Relaxed structures from a DFT study of Ti on Li's site in LiNbO3 (R3c)

They can include metastable forms and reference structures, such as a clean host or a free molecule. Learned potentials proposed many of the starting structures, and made any amorphous part.

A periodic cell (Li37Nb38O114Ti, atomic moments summing to 0.9 μB), relaxed in r2SCAN:
190
Lattice="7.7065 10.3818 4.6279 12.8441 -1.4831 -4.6279 -5.1376 11.8649 -4.6279" pbc="T T T"
Ti 7.715 10.367 -8.993
O 6.085 10.495 -7.759
O 8.407 8.914 -7.706
O 8.602 11.74 -7.743
Li 5.134 8.88 -6.97
Li 10.289 8.885 -6.955
Li 7.707 13.361 -6.946
Nb 10.284 5.923 -6.252
Nb 2.563 10.367 -6.255
Nb 7.715 10.373 -6.277
Nb 10.284 14.829 -6.26
O 12.145 3.006 -5.367
O 9.29 4.56 -5.368
O 6.818 5.749 -5.375
O 11.96 5.741 -5.382
O 4.437 7.473 -5.381
O 9.592 7.463 -5.39
O 1.578 9.011 -5.379
O 6.685 9.005 -5.394
O 11.867 9.001 -5.388
O -0.88 10.217 -5.364
O 4.242 10.214 -5.391
O 9.418 10.197 -5.388
O 1.883 11.918 -5.38
O 12.172 11.914 -5.38
O 7.022 11.955 -5.397
O 4.141 13.462 -5.384
O 9.296 13.468 -5.388
O 6.817 14.668 -5.382
O 11.961 14.654 -5.372
O 9.599 16.374 -5.384
O 11.869 17.913 -5.373
Li 7.702 7.425 -4.651
Li 5.154 11.866 -4.653
Li 10.277 2.983 -4.644
Li 2.569 7.412 -4.637
Li 12.846 7.405 -4.638
Li 0.02 11.854 -4.642
Li 10.281 11.857 -4.646
Li 7.715 16.311 -4.639
Li 12.83 16.31 -4.634
Nb 10.193 0.073 -3.98
Nb 5.156 8.899 -3.958
Nb 10.269 8.915 -3.958
Nb 7.702 13.323 -3.96
Nb -2.483 13.373 -3.984
Nb 12.846 13.357 -3.952
Nb 15.433 17.671 -4
Nb 12.85 4.442 -3.943
Nb 7.722 4.455 -3.942
Nb -0.002 8.887 -3.94
Nb 2.574 13.326 -3.949
Nb 10.27 17.795 -3.946
O 8.569 -0.143 -3.064
O 10.966 1.54 -3.067
O 5.825 1.556 -3.068
O 3.568 3.092 -3.082
O 8.699 3.077 -3.075
O 13.851 3.077 -3.075
O 6.033 4.274 -3.065
O 11.17 4.273 -3.061
O 3.26 5.991 -3.069
O 8.399 5.988 -3.065
O 13.521 5.984 -3.062
O 0.998 7.532 -3.067
O 6.135 7.534 -3.068
O 11.274 7.545 -3.071
O -1.686 8.707 -3.071
O 3.469 8.713 -3.07
O 8.6 8.717 -3.071
O 13.743 8.726 -3.067
O 0.693 10.427 -3.067
O 5.824 10.442 -3.072
O 10.971 10.437 -3.067
O 16.103 10.437 -3.079
O -1.566 11.979 -3.064
O 3.563 11.976 -3.069
O 8.709 11.977 -3.073
O 13.85 11.978 -3.067
O 0.894 13.162 -3.077
O 6.03 13.165 -3.068
O 11.177 13.165 -3.076
O 16.31 13.167 -3.072
O -1.844 14.902 -3.058
O 3.257 14.879 -3.068
O 8.388 14.878 -3.072
O 13.54 14.877 -3.064
O 0.991 16.424 -3.076
O 6.14 16.413 -3.075
O 11.264 16.434 -3.074
O 16.407 16.367 -3.051
O 3.446 17.61 -3.068
O 8.6 17.618 -3.066
O 13.728 17.61 -3.072
O 10.955 19.353 -3.08
Li 7.689 1.497 -2.31
Li 0.013 5.94 -2.329
Li 5.145 5.94 -2.326
Li 10.284 5.941 -2.33
Li 15.398 5.926 -2.33
Li 2.579 10.369 -2.337
Li 7.71 10.38 -2.337
Li 12.841 10.38 -2.326
Li 0.022 14.829 -2.316
Li 5.15 14.817 -2.329
Li 10.278 14.829 -2.339
Li 15.413 14.803 -2.305
Li 7.718 19.263 -2.322
Nb 0.04 3.001 -1.659
Nb 5.155 2.982 -1.652
Nb 17.935 7.421 -1.655
Nb 15.386 11.862 -1.656
Nb 2.592 16.292 -1.657
Nb 5.189 20.737 -1.677
Nb 10.282 2.963 -1.628
Nb 2.582 7.416 -1.634
Nb 7.71 7.419 -1.63
Nb 12.84 7.421 -1.639
Nb -0.004 11.856 -1.633
Nb 5.149 11.862 -1.632
Nb 10.279 11.86 -1.634
Nb 7.703 16.297 -1.641
Nb 12.862 16.343 -1.645
O 4.133 1.587 -0.782
O 1.704 2.801 -0.781
O 6.809 2.785 -0.753
O 4.459 4.507 -0.755
O 1.576 6.052 -0.761
O 6.715 6.055 -0.754
O 14.524 7.229 -0.766
O 1.889 8.952 -0.752
O 7.024 8.959 -0.76
O 17.281 8.969 -0.778
O 4.153 10.497 -0.757
O 9.288 10.501 -0.759
O 14.434 10.501 -0.75
O 1.688 11.684 -0.759
O 6.823 11.687 -0.762
O 11.962 11.685 -0.758
O 17.119 11.68 -0.793
O 4.46 13.404 -0.755
O 9.595 13.401 -0.76
O 14.742 13.399 -0.756
O 1.58 14.947 -0.763
O 11.853 14.958 -0.768
O 9.381 16.131 -0.757
O 1.852 17.847 -0.774
O 7.034 17.85 -0.755
O 1.759 0.046 -0.669
O 9.569 4.489 -0.747
O 11.848 6.067 -0.736
O 4.252 7.238 -0.748
O 9.385 7.234 -0.748
O 12.159 8.956 -0.738
O 19.662 10.415 -0.711
O 6.714 14.941 -0.746
O 4.247 16.139 -0.749
O 4.089 19.416 -0.727
O 1.688 20.71 -0.714
Li 7.694 4.447 -0.015
Li 2.577 4.468 -0.014
Li 5.148 8.902 -0.022
Li 10.273 8.896 -0.024
Li 15.394 8.881 -0.014
Li 7.715 13.34 -0.024
Li 2.578 13.351 -0.027
Li 12.85 13.352 -0.029
Li 5.154 17.803 -0.025
Nb 5.147 5.935 0.691
Nb 10.273 5.903 0.666
Nb 2.56 10.394 0.663
Nb 7.711 10.379 0.687
Nb 12.838 10.384 0.682
Nb 5.149 14.822 0.689
Nb 10.305 14.84 0.656
O 3.466 5.764 1.56
O 10.929 7.42 1.64
O 5.838 7.475 1.578
O 3.568 9.021 1.564
O 8.703 9.02 1.556
O 13.83 9.021 1.565
O 6.032 10.211 1.553
O 11.163 10.218 1.581
O 8.399 11.918 1.556
O 6.134 13.455 1.575
O 8.611 14.645 1.565
O 5.836 16.36 1.565
Li 7.734 7.417 2.265
Li 5.134 11.853 2.254
Li 10.275 11.882 2.27

A periodic cell (Li37Nb38O114Ti, charge +2, atomic moments summing to 0.9 μB), relaxed in r2SCAN:
190
Lattice="7.7065 10.3818 4.6279 12.8441 -1.4831 -4.6279 -5.1376 11.8649 -4.6279" pbc="T T T"
Ti 7.708 10.382 -9.139
O 8.371 8.972 -7.788
O 6.153 10.511 -7.787
O 8.595 11.661 -7.786
Li 5.13 8.902 -6.966
Li 10.276 8.886 -6.965
Li 7.717 13.349 -6.967
Nb 10.293 5.928 -6.233
Nb 2.558 10.368 -6.233
Nb 7.706 10.381 -6.217
Nb 10.27 14.846 -6.233
O 12.154 3.015 -5.366
O 9.279 4.572 -5.365
O 6.809 5.746 -5.371
O 11.957 5.751 -5.361
O 4.452 7.474 -5.377
O 9.586 7.479 -5.392
O 1.571 9.015 -5.362
O 6.716 9.008 -5.398
O 11.851 9.016 -5.377
O -0.897 10.212 -5.364
O 4.253 10.205 -5.39
O 9.389 10.21 -5.396
O 1.89 11.924 -5.366
O 7.013 11.924 -5.397
O 12.169 11.922 -5.373
O 4.14 13.475 -5.373
O 9.28 13.46 -5.391
O 11.951 14.648 -5.364
O 6.815 14.653 -5.376
O 9.591 16.377 -5.362
O 11.862 17.916 -5.366
Li 10.275 2.986 -4.637
Li 2.567 7.413 -4.626
Li 7.707 7.409 -4.633
Li 12.847 7.415 -4.626
Li 0.018 11.855 -4.637
Li 5.133 11.868 -4.633
Li 10.281 11.867 -4.633
Li 7.706 16.316 -4.626
Li 12.828 16.303 -4.636
Nb 10.185 0.079 -3.967
Nb -2.455 13.385 -3.967
Nb 15.389 17.678 -3.967
Nb 12.853 4.448 -3.921
Nb 7.716 4.452 -3.934
Nb -0.005 8.89 -3.921
Nb 5.129 8.897 -3.933
Nb 10.28 8.89 -3.933
Nb 2.568 13.337 -3.934
Nb 7.71 13.354 -3.933
Nb 12.836 13.353 -3.934
Nb 10.271 17.803 -3.921
O 5.817 1.541 -3.059
O 10.967 1.541 -3.062
O 3.556 3.087 -3.061
O 8.702 3.081 -3.062
O 13.853 3.076 -3.062
O 6.024 4.264 -3.055
O 11.171 4.266 -3.057
O 3.252 5.988 -3.058
O 8.391 5.986 -3.059
O 13.53 5.985 -3.05
O 0.988 7.535 -3.05
O 6.13 7.539 -3.067
O 11.27 7.533 -3.059
O -1.693 8.709 -3.063
O 3.458 8.717 -3.06
O 8.598 8.716 -3.071
O 13.737 8.718 -3.058
O 0.68 10.438 -3.057
O 5.82 10.439 -3.07
O 10.956 10.436 -3.067
O 16.098 10.433 -3.062
O -1.579 11.976 -3.064
O 3.559 11.986 -3.059
O 8.701 11.985 -3.071
O 13.844 11.983 -3.054
O 0.887 13.168 -3.063
O 6.033 13.166 -3.068
O 11.169 13.169 -3.06
O 16.306 13.163 -3.06
O 3.251 14.895 -3.053
O 8.39 14.891 -3.059
O 13.531 14.892 -3.062
O 0.996 16.438 -3.059
O 6.13 16.436 -3.058
O 11.269 16.438 -3.057
O 3.465 17.621 -3.063
O 8.601 17.621 -3.051
O 13.73 17.623 -3.065
O 10.959 19.355 -3.062
O 8.581 -0.153 -3.049
O -1.853 14.89 -3.048
O 16.391 16.405 -3.048
Li 7.69 1.499 -2.298
Li 0 5.944 -2.316
Li 5.14 5.94 -2.317
Li 10.277 5.933 -2.322
Li 15.404 5.924 -2.316
Li 2.571 10.378 -2.322
Li 7.707 10.38 -2.329
Li 12.836 10.378 -2.317
Li 0.024 14.837 -2.299
Li 5.145 14.824 -2.317
Li 10.273 14.83 -2.322
Li 15.408 14.807 -2.298
Li 7.718 19.274 -2.315
Nb 0.043 3.027 -1.667
Nb 17.908 7.421 -1.666
Nb 5.169 20.695 -1.667
Nb 5.152 2.991 -1.642
Nb 10.28 2.967 -1.618
Nb 2.569 7.412 -1.615
Nb 7.705 7.42 -1.622
Nb 12.845 7.416 -1.614
Nb 0 11.859 -1.618
Nb 5.143 11.863 -1.622
Nb 10.272 11.86 -1.622
Nb 15.384 11.863 -1.642
Nb 2.584 16.289 -1.642
Nb 7.705 16.314 -1.614
Nb 12.84 16.316 -1.618
O 4.126 1.579 -0.772
O 1.687 2.787 -0.757
O 7.022 8.959 -0.754
O 17.292 8.966 -0.758
O 9.28 10.499 -0.754
O 6.817 11.686 -0.753
O 17.119 11.682 -0.771
O 1.874 17.883 -0.772
O 4.139 19.392 -0.757
O 1.78 0.022 -0.742
O 6.801 2.787 -0.741
O 4.451 4.499 -0.74
O 9.588 4.508 -0.742
O 1.569 6.05 -0.745
O 6.707 6.057 -0.747
O 11.852 6.051 -0.743
O 4.242 7.235 -0.736
O 9.381 7.235 -0.745
O 14.525 7.231 -0.744
O 1.885 8.955 -0.743
O 12.163 8.954 -0.737
O 19.643 10.428 -0.738
O 4.144 10.504 -0.745
O 14.428 10.502 -0.74
O 1.679 11.689 -0.742
O 11.95 11.678 -0.746
O 4.462 13.408 -0.747
O 9.594 13.405 -0.746
O 14.737 13.395 -0.742
O 11.851 14.946 -0.742
O 1.581 14.962 -0.742
O 6.713 14.954 -0.737
O 4.24 16.142 -0.738
O 9.383 16.136 -0.742
O 7.025 17.861 -0.745
O 1.697 20.696 -0.737
Li 2.569 4.467 0
Li 7.697 4.453 -0.01
Li 5.142 8.902 -0.021
Li 10.271 8.9 -0.022
Li 15.397 8.888 0
Li 7.707 13.343 -0.022
Li 12.846 13.337 -0.011
Li 2.577 13.353 -0.011
Li 5.155 17.788 0
Nb 5.141 5.937 0.698
Nb 10.269 5.91 0.675
Nb 2.553 10.396 0.675
Nb 7.706 10.381 0.685
Nb 12.838 10.381 0.698
Nb 5.14 14.824 0.698
Nb 10.298 14.835 0.675
O 3.464 5.75 1.577
O 5.825 7.478 1.583
O 10.963 7.47 1.573
O 3.558 9.016 1.572
O 8.699 9.017 1.56
O 13.837 9.022 1.577
O 6.029 10.202 1.56
O 11.162 10.202 1.582
O 8.391 11.921 1.561
O 6.133 13.461 1.583
O 8.598 14.655 1.571
O 5.818 16.368 1.578
Li 7.717 7.422 2.257
Li 5.139 11.851 2.257
Li 10.262 11.863 2.268

A periodic cell (Li37Nb38O114Ti, atomic moments summing to 0.9 μB), relaxed in r2SCAN:
190
Lattice="7.7065 10.3818 4.6279 12.8441 -1.4831 -4.6279 -5.1376 11.8649 -4.6279" pbc="T T T"
Ti 7.619 10.41 -9.054
O 8.545 11.676 -7.766
O 8.375 8.957 -7.734
O 6.121 10.473 -7.605
Li 10.274 8.889 -6.956
Li 5.13 8.875 -6.931
Li 7.725 13.344 -6.933
Nb 2.605 10.413 -6.263
Nb 10.305 5.938 -6.238
Nb 7.683 10.347 -6.201
Nb 10.276 14.827 -6.238
O 12.143 3.033 -5.362
O 9.294 4.576 -5.352
O 6.815 5.755 -5.352
O 11.97 5.757 -5.359
O 4.446 7.475 -5.354
O 9.595 7.47 -5.375
O 1.565 9.041 -5.373
O 11.867 9.011 -5.366
O 4.256 10.196 -5.351
O 9.414 10.188 -5.378
O 1.892 11.937 -5.364
O 7.031 11.918 -5.36
O 12.163 11.921 -5.375
O 4.147 13.46 -5.369
O 9.28 13.458 -5.374
O 6.821 14.653 -5.36
O 11.952 14.653 -5.368
O 9.588 16.37 -5.368
O 11.863 17.912 -5.365
O 6.733 8.965 -5.313
O -0.903 10.239 -5.339
Li 10.282 2.994 -4.627
Li 2.561 7.44 -4.638
Li 7.722 7.389 -4.598
Li 12.849 7.413 -4.612
Li 0.033 11.86 -4.633
Li 5.146 11.861 -4.635
Li 10.278 11.858 -4.635
Li 7.709 16.313 -4.623
Li 12.826 16.311 -4.619
Nb 10.305 0.044 -3.994
Nb -2.496 13.354 -3.986
Nb 15.439 17.677 -3.975
Nb 7.728 4.447 -3.932
Nb 12.85 4.438 -3.923
Nb 0.023 8.907 -3.941
Nb 5.146 8.889 -3.915
Nb 10.272 8.908 -3.933
Nb 2.574 13.336 -3.932
Nb 7.713 13.347 -3.925
Nb 12.85 13.351 -3.929
Nb 10.264 17.795 -3.921
O 8.589 -0.223 -3.063
O 11.005 1.531 -3.056
O 3.562 3.097 -3.061
O 8.707 3.078 -3.053
O 13.847 3.073 -3.059
O 8.395 5.99 -3.051
O 11.277 7.541 -3.056
O -1.672 8.709 -3.06
O 13.742 8.724 -3.053
O 10.966 10.439 -3.053
O -1.578 11.976 -3.054
O 8.701 11.978 -3.058
O 13.833 11.979 -3.06
O 0.894 13.167 -3.057
O 6.032 13.169 -3.053
O 11.166 13.17 -3.062
O 16.306 13.168 -3.056
O 0.983 16.426 -3.053
O 6.145 16.417 -3.059
O 11.266 16.432 -3.058
O 3.448 17.609 -3.056
O 13.731 17.612 -3.051
O 5.821 1.549 -3.046
O 6.037 4.269 -3.041
O 11.168 4.269 -3.048
O 3.261 5.994 -3.044
O 13.522 5.981 -3.038
O 1.004 7.545 -3.048
O 6.125 7.521 -3.026
O 3.465 8.718 -3.033
O 8.604 8.714 -3.049
O 0.695 10.444 -3.045
O 5.824 10.436 -3.044
O 16.113 10.434 -3.041
O 3.562 11.981 -3.048
O -1.889 14.875 -3.037
O 3.257 14.886 -3.045
O 8.402 14.884 -3.048
O 13.535 14.884 -3.05
O 16.405 16.385 -3.029
O 8.592 17.62 -3.049
O 10.962 19.322 -3.044
Li 7.726 1.454 -2.337
Li 5.146 5.933 -2.301
Li 10.282 5.938 -2.317
Li 15.388 5.917 -2.312
Li 0.013 5.96 -2.32
Li 2.576 10.377 -2.32
Li 7.711 10.375 -2.312
Li 12.85 10.388 -2.319
Li 0.009 14.828 -2.296
Li 5.148 14.827 -2.319
Li 10.285 14.831 -2.322
Li 15.414 14.805 -2.29
Li 7.724 19.278 -2.297
Nb 0.056 3.049 -1.673
Nb 17.904 7.411 -1.675
Nb 5.172 20.752 -1.659
Nb 5.165 2.979 -1.641
Nb 10.288 2.958 -1.618
Nb 2.575 7.419 -1.608
Nb 7.708 7.415 -1.607
Nb 12.847 7.421 -1.617
Nb -0.01 11.862 -1.62
Nb 5.144 11.87 -1.616
Nb 10.279 11.868 -1.62
Nb 15.406 11.87 -1.613
Nb 2.586 16.305 -1.643
Nb 7.699 16.315 -1.616
Nb 12.869 16.347 -1.631
O 4.124 1.585 -0.756
O 1.702 2.813 -0.765
O 17.32 8.964 -0.756
O 1.855 17.872 -0.757
O 1.726 0.065 -0.684
O 6.809 2.792 -0.726
O 4.461 4.5 -0.732
O 9.587 4.484 -0.73
O 6.717 6.05 -0.726
O 1.575 6.051 -0.739
O 11.853 6.067 -0.717
O 4.25 7.24 -0.719
O 9.388 7.229 -0.733
O 14.529 7.239 -0.74
O 1.889 8.955 -0.728
O 7.027 8.96 -0.749
O 12.15 8.954 -0.724
O 4.149 10.506 -0.733
O 9.281 10.502 -0.748
O 14.419 10.501 -0.744
O 1.681 11.694 -0.728
O 6.817 11.696 -0.743
O 11.951 11.693 -0.74
O 17.067 11.725 -0.708
O 4.452 13.412 -0.742
O 9.594 13.409 -0.748
O 14.722 13.421 -0.749
O 1.575 14.959 -0.744
O 6.709 14.952 -0.737
O 11.852 14.96 -0.749
O 9.382 16.145 -0.739
O 4.24 16.154 -0.732
O 7.026 17.86 -0.738
O 4.085 19.42 -0.724
O 1.67 20.724 -0.67
Li 7.708 4.45 0.002
Li 2.578 4.465 0.003
Li 5.156 8.909 -0.024
Li 10.27 8.9 -0.007
Li 15.43 8.915 0.024
Li 7.721 13.349 -0.026
Li 2.568 13.372 -0.026
Li 12.846 13.351 -0.024
Li 5.162 17.819 -0.009
Nb 5.143 5.931 0.704
Nb 10.281 5.911 0.683
Nb 2.556 10.42 0.677
Nb 7.716 10.388 0.692
Nb 12.837 10.374 0.698
Nb 5.138 14.836 0.702
Nb 10.318 14.851 0.664
O 3.463 5.753 1.577
O 5.845 7.47 1.602
O 3.554 9.018 1.59
O 8.693 9.021 1.567
O 13.82 9.019 1.584
O 6.028 10.194 1.554
O 11.153 10.222 1.588
O 8.399 11.929 1.553
O 6.127 13.472 1.577
O 8.603 14.661 1.557
O 5.832 16.37 1.581
O 10.927 7.436 1.653
Li 7.747 7.409 2.28
Li 5.174 11.854 2.255
Li 10.275 11.889 2.26
O 6.787 11.916 3.813

A periodic cell (Li15Nb16O48Ti, charge +3), relaxed in HSE06:
80
Lattice="-5.1376 -8.8986 0 -10.2753 0 0 -5.1376 -2.9662 -9.2559" pbc="T T T"
Ti -5.131 -2.959 -9.189
Nb -17.869 -10.353 -8.56
Nb -12.912 -10.299 -8.555
Nb -15.446 -6.031 -8.554
Nb -10.273 -5.929 -8.517
O -9.37 -10.675 -7.78
O -14.826 -4.344 -7.774
O -6.623 -2.782 -7.772
O -12.208 -8.851 -7.665
O -9.262 -7.239 -7.66
O -11.915 -6.162 -7.664
O -6.785 -6.148 -7.672
O -9.649 -4.402 -7.658
O -11.832 -2.796 -7.669
O -14.463 -10.595 -7.638
O -17.349 -8.873 -7.634
O -14.424 -7.23 -7.634
Li -10.266 -8.899 -7
Li -12.843 -4.454 -7.004
Li -7.71 -4.442 -7.005
Li -15.408 -8.898 -6.861
Nb -12.837 -7.391 -6.2
Nb -7.727 -7.417 -6.201
Nb -10.263 -2.978 -6.202
Nb -5.137 -2.964 -6.158
O -16.034 -10.348 -5.36
O -13.85 -8.71 -5.362
O -16.361 -7.635 -5.353
O -10.925 -10.339 -5.347
O -8.73 -8.729 -5.35
O -11.207 -7.622 -5.312
O -13.474 -5.872 -5.346
O -8.344 -5.886 -5.319
O -11.279 -4.285 -5.322
O -6.126 -4.291 -5.338
O -13.769 -3.159 -5.338
O -8.629 -3.192 -5.341
Li -12.882 -10.374 -4.681
Li -17.957 -10.342 -4.678
Li -15.391 -5.967 -4.678
Li -10.273 -5.931 -4.675
Nb -15.408 -8.895 -3.919
Nb -10.313 -8.861 -3.918
Nb -7.714 -4.499 -3.921
Nb -12.787 -4.426 -3.921
O -6.777 -9.123 -3.055
O -14.781 -7.367 -3.05
O -9.264 -1.313 -3.053
O -11.91 -9.101 -3.006
O -9.654 -7.37 -3.011
O -6.717 -5.763 -2.997
O -11.831 -5.747 -3.01
O -9.338 -4.681 -3.011
O -4.193 -4.668 -3.02
O -12.196 -2.932 -3.001
O -7.076 -2.931 -3.022
O -4.136 -1.298 -3.018
Li -12.861 -7.416 -2.382
Li -7.692 -7.436 -2.38
Li -10.261 -2.946 -2.381
Li -5.132 -2.962 -2.336
Nb -5.051 -5.852 -1.667
Nb -7.685 -1.594 -1.667
Nb -2.671 -1.442 -1.662
Nb -10.273 -5.926 -1.634
O -13.664 -8.898 -0.7
O -8.346 -8.84 -0.734
O -6.013 -7.385 -0.695
O -11.3 -7.253 -0.731
O -8.623 -6.155 -0.721
O -13.765 -6.147 -0.724
O -10.906 -4.384 -0.727
O -5.755 -4.432 -0.715
O -8.722 -2.804 -0.733
O -3.566 -2.764 -0.72
O -6.103 -1.702 -0.711
O -11.152 -1.512 -0.69
Li -7.661 -4.42 -0.013
Li -2.612 -4.418 -0.013
Li -5.136 -0.048 -0.016

A periodic cell (Li15Nb16O48Ti, charge +2, net moment 1 μB), relaxed in HSE06:
80
Lattice="-5.1376 -8.8986 0 -10.2753 0 0 -5.1376 -2.9662 -9.2559" pbc="T T T"
Ti -5.131 -2.956 -9.138
Nb -17.868 -10.348 -8.565
Nb -12.912 -10.3 -8.564
Nb -15.432 -6.032 -8.565
Nb -10.267 -5.927 -8.53
O -14.798 -4.386 -7.752
O -14.477 -10.582 -7.653
O -9.336 -10.623 -7.75
O -12.206 -8.851 -7.665
O -9.259 -7.237 -7.664
O -11.907 -6.157 -7.668
O -6.774 -6.152 -7.673
O -9.642 -4.402 -7.663
O -11.83 -2.792 -7.668
O -6.672 -2.778 -7.749
O -17.324 -8.859 -7.648
O -14.417 -7.25 -7.649
Li -10.257 -8.891 -7.001
Li -12.832 -4.46 -6.997
Li -7.709 -4.446 -7
Li -15.405 -8.897 -6.868
Nb -12.83 -7.4 -6.209
Nb -7.712 -7.409 -6.21
Nb -10.266 -2.973 -6.209
Nb -5.133 -2.963 -6.184
O -16.034 -10.346 -5.356
O -10.914 -10.342 -5.356
O -13.843 -8.712 -5.357
O -8.715 -8.726 -5.357
O -13.474 -5.879 -5.359
O -6.126 -4.28 -5.352
O -16.352 -7.629 -5.347
O -11.201 -7.624 -5.324
O -8.335 -5.883 -5.334
O -11.278 -4.281 -5.333
O -13.775 -3.162 -5.349
O -8.631 -3.181 -5.346
Li -12.865 -10.374 -4.669
Li -17.956 -10.348 -4.671
Li -15.389 -5.955 -4.673
Li -10.264 -5.927 -4.684
Nb -15.404 -8.893 -3.911
Nb -10.286 -8.88 -3.92
Nb -7.701 -4.468 -3.919
Nb -12.814 -4.437 -3.918
O -11.898 -9.11 -3.025
O -6.771 -9.12 -3.05
O -14.775 -7.371 -3.041
O -9.642 -7.37 -3.025
O -11.836 -5.754 -3.021
O -6.714 -5.756 -3.016
O -9.339 -4.671 -3.029
O -4.198 -4.67 -3.032
O -12.2 -2.937 -3.02
O -7.07 -2.926 -3.026
O -9.261 -1.309 -3.046
O -4.126 -1.302 -3.028
Li -12.857 -7.427 -2.359
Li -7.687 -7.43 -2.38
Li -10.26 -2.949 -2.381
Li -5.129 -2.959 -2.343
Nb -10.27 -5.926 -1.648
Nb -5.084 -5.878 -1.64
Nb -7.685 -1.541 -1.64
Nb -2.625 -1.459 -1.638
O -13.562 -8.883 -0.715
O -8.341 -8.847 -0.74
O -6.064 -7.301 -0.708
O -11.28 -7.247 -0.737
O -13.766 -6.141 -0.726
O -8.631 -6.142 -0.726
O -10.904 -4.399 -0.733
O -5.758 -4.416 -0.723
O -8.712 -2.796 -0.735
O -3.565 -2.776 -0.725
O -6.082 -1.698 -0.717
O -11.187 -1.599 -0.704
Li -7.662 -4.412 -0.023
Li -2.602 -4.421 -0.019
Li -5.126 -0.041 -0.025

A periodic cell (Li15Nb16O48Ti, charge +1), relaxed in HSE06:
80
Lattice="-5.1376 -8.8986 0 -10.2753 0 0 -5.1376 -2.9662 -9.2559" pbc="T T T"
Li -10.227 -2.972 -9.236
Ti -10.501 -11.788 -9.035
Nb -17.908 -10.397 -8.585
Nb -12.726 -10.376 -8.633
Nb -15.415 -6.021 -8.538
Nb -10.281 -5.959 -8.525
O -9.44 -10.666 -7.776
O -12.14 -8.9 -7.664
O -9.27 -7.267 -7.661
O -11.925 -6.197 -7.676
O -6.776 -6.192 -7.659
O -14.805 -4.412 -7.705
O -11.874 -2.815 -7.666
O -14.482 -10.719 -7.649
O -17.382 -8.915 -7.637
O -14.413 -7.28 -7.649
O -9.643 -4.468 -7.64
O -6.688 -2.916 -7.542
Li -10.241 -8.93 -6.961
Li -12.833 -4.467 -6.962
Li -15.366 -8.98 -6.943
Li -7.732 -4.505 -6.935
Nb -10.193 -2.91 -6.273
Nb -12.822 -7.447 -6.223
Nb -7.716 -7.429 -6.202
Nb -5.172 -3.021 -6.13
O -16.033 -10.343 -5.357
O -13.836 -8.759 -5.367
O -13.454 -5.928 -5.368
O -11.284 -4.284 -5.36
O -13.755 -3.186 -5.351
O -10.911 -10.384 -5.298
O -8.725 -8.752 -5.344
O -11.194 -7.658 -5.316
O -16.355 -7.649 -5.345
O -8.347 -5.914 -5.33
O -6.106 -4.352 -5.251
O -8.628 -3.22 -5.306
Li -17.953 -10.37 -4.691
Li -10.274 -5.906 -4.691
Li -15.358 -5.985 -4.649
Li -7.725 -1.503 -4.636
Nb -12.738 -4.432 -3.98
Nb -15.402 -8.911 -3.921
Nb -10.288 -8.884 -3.898
Nb -7.704 -4.468 -3.88
O -14.754 -7.381 -3.078
O -4.177 -4.684 -3.074
O -11.905 -9.125 -3.005
O -6.764 -9.137 -3.049
O -9.638 -7.403 -2.986
O -11.834 -5.771 -3.05
O -6.722 -5.781 -3.006
O -9.354 -4.707 -3
O -12.178 -2.937 -3.005
O -7.095 -2.948 -2.992
O -9.265 -1.327 -3.043
O -4.129 -1.325 -3.011
Li -12.837 -7.395 -2.384
Li -7.644 -7.448 -2.384
Li -10.236 -2.979 -2.35
Li -5.154 -2.97 -2.341
Nb -5.044 -5.838 -1.699
Nb -2.633 -1.496 -1.652
Nb -10.265 -5.926 -1.604
Nb -7.73 -1.493 -1.582
O -6.08 -7.281 -0.838
O -5.753 -4.4 -0.752
O -13.639 -8.892 -0.699
O -8.321 -8.869 -0.749
O -11.337 -7.277 -0.733
O -13.763 -6.133 -0.734
O -8.712 -6.142 -0.654
O -10.931 -4.384 -0.724
O -8.732 -2.817 -0.727
O -3.566 -2.797 -0.721
O -6.11 -1.682 -0.688
O -11.197 -1.565 -0.648
Li -7.673 -4.446 -0.023
Li -2.593 -4.449 -0.006
